Relaxed structures: Fe

Films of Fe with (001) faces were cut to different thicknesses. Each has the bulk's composition, and bare surfaces. The in-plane lattice was held at the bulk's, and all atoms relaxed.

Fe (Fm-3m), spin-polarized, relaxed in PBEsol (GPAW):
{"group": "Fm-3m", "cell": {"a": 3.425}, "sites": [["Fe", "4a", 0, 0, 0]]}

The (001) surface of Fe (Fm-3m), 3.4 Å film, spin-polarized, relaxed in PBEsol (GPAW):
2
Lattice="2.4221 0 0 0 2.4221 0 0 0 14.7023" pbc="T T F"
Fe 1.211 1.211 6.411
Fe 0 0 8.291

The (001) surface of Fe (Fm-3m), 6.8 Å film, spin-polarized, relaxed in PBEsol (GPAW):
4
Lattice="2.4221 0 0 0 2.4221 0 0 0 18.1069" pbc="T T F"
Fe 1.211 1.211 6.163
Fe 0 0 8.078
Fe 1.211 1.211 10.029
Fe 0 0 11.944

The (001) surface of Fe (Fm-3m), 10.2 Å film, spin-polarized, relaxed in PBEsol (GPAW):
6
Lattice="2.4221 0 0 0 2.4221 0 0 0 21.5115" pbc="T T F"
Fe 1.211 1.211 6.195
Fe 0 0 8.106
Fe 1.211 1.211 9.949
Fe 0 0 11.563
Fe 1.211 1.211 13.406
Fe 0 0 15.317
